Crystal record: Mg2Zr2Pt3 (R-3m)

This crystal was modelled from Mg2Sc2Pt3 (R-3m) by replacing Sc by Zr.

Structure relaxed by r2SCAN in the program VASP. Also run on that structure: RPA@r2SCAN (VASP). Relaxed separately: PBEsol (VASP) and the machine-learned potential PET-OMat-S.

Computing times, on virtual CPUs of a shared Intel Xeon server
Method | k-points | One run
r2SCAN (VASP) | 10×10×10 | not given
r2SCAN (GPAW) | 10×10×10 | 10 min on 8 CPUs
PBEsol (VASP) | 10×10×10 | not given
OFR2 (VASP) | 10×10×10 | not given
RPA@r2SCAN (VASP) | n/a | not given
PET-OMat-S | n/a | under 1 s on 1 CPU
One run is the wall time to compute the 7-atom cell from scratch, at fixed geometry with those k-points, plus any analysis of its bands, orbitals and charges, which differs between methods. The RPA's time for a cell covers about twenty starts of its program, on the primitive cell and several k-meshes, which count as one run.

The RPA's numerical error is about 5 meV per atom in a crystal with a clear gap and 15 in one without, or at times three times that, so it doesn't resolve smaller differences. The density of states is a broadened average over interpolated bands, and can be 20% or more from the value at the Fermi level itself.

Formation energy (eV/atom): r2SCAN gives −0.955, PBEsol gives −0.853, RPA@r2SCAN gives −0.876, PET-OMat-S gives −0.880
Volume per atom (Å³): r2SCAN gives 19.13, PBEsol gives 18.83, PET-OMat-S gives 19.37
Bulk modulus (GPa): PET-OMat-S gives 111
Density of states at E_F (states/eV per atom): r2SCAN gives 0.45, PBEsol gives 0.53

It has no band gap in r2SCAN, and the states at the Fermi level are mainly Zr d and Pt d.

At 0 K, PET-OMat-S finds no imaginary vibration in a supercell of 56 atoms.

The crystal is trigonal (R-3m). Its primitive cell in fractional coordinates:
a, b, c = 4.653, 4.653, 7.632 Å; α, β, γ = 107.75°, 90°, 60°
Mg 0.132 0.7361 0.6041
Mg 0.868 0.2639 0.3959
Zr 0.3853 0.2294 0.8441
Zr 0.6147 0.7706 0.1559
Pt 0 0 0
Pt 0.2574 0.4852 0.2277
Pt 0.7426 0.5148 0.7723